Monoclinic Cu3AlGa2Te6 from first principles

Cu3AlGa2Te6 was derived from CuGaTe2 (P3m1) by replacing 33.3% of the Ga by Al in an ordered pattern, then rearranging the Cu and Al atoms into a pattern of space group Cm.

The geometry is from r2SCAN (our DFT code, 500 eV cutoff) under symmetry constraints. Single-point runs followed with the hybrid HSE06 (our DFT code). Values from PBEsol (our DFT code) follow a separate relaxation.

Computing times, on virtual CPUs of a shared AMD EPYC server
Method | k-points | One run
r2SCAN (our DFT code) | 5×5×3 | 2.2 min on 6 CPUs
r2SCAN (VASP) | 5×5×3 | not given
PBEsol (our DFT code) | 5×5×3 | 3.6 min on 2 CPUs
r2SCAN+D3(BJ)-ATM (our DFT code) | 5×5×3 | 2.7 min on 4 CPUs
HSE06 (our DFT code) | 5×5×3 | 3.9 min on 16 CPUs
One run is the wall time to compute the 24-atom cell from scratch, at fixed geometry with those k-points, plus any analysis of its bands, orbitals and charges, which differs between methods.

HSE06 tends to make a metal's bands too wide and its moments too large, so a GGA is often nearer to measurement. The density of states is a broadened average over interpolated bands, and can be 20% or more from the value at the Fermi level itself.

Monoclinic, Cm (No. 8), with a = 7.369 Å, b = 12.787 Å, c = 14.035 Å, β = 90.0°
Cu 4b (0.166, 0.1678, 0.9927), 4b (0.167, 0.1650, 0.4945), 2a (0.669, 0, 0.9951), 2a (0.337, 0, 0.7375)
Al 2a (0.656, 0, 0.5052), 2a (0.328, 0, 0.2251)
Ga 4b (0.333, 0.3341, 0.7403), 4b (0.339, 0.3284, 0.2216)
Te 4b (0.171, 0.1628, 0.8071), 4b (0.169, 0.1656, 0.3095), 2a (0.660, 0, 0.8093), 2a (0.666, 0, 0.3059), 2a (0.322, 0, 0.5543), 2a (1/3, 0, 0.0441), 4b (0.335, 0.3297, 0.5500), 4b (0.334, 0.3333, 0.0403)

Property | r2SCAN | HSE06 | PBEsol
Formation energy (eV/atom) | −0.307 | n/a | −0.197
Volume per atom (Å³) | 27.55 | n/a | 26.92
Density of states within 0.4 eV of E_F (states/eV per atom) | 0.15 | 0.07 | 0.17

It has no band gap in r2SCAN. It has none in HSE06 either.

At 0 K, the machine-learned potential PET-MAD-S 1.6 finds no imaginary vibration at the zone centre. In r2SCAN another ordering, of space group Cm, lies 35 meV/atom lower.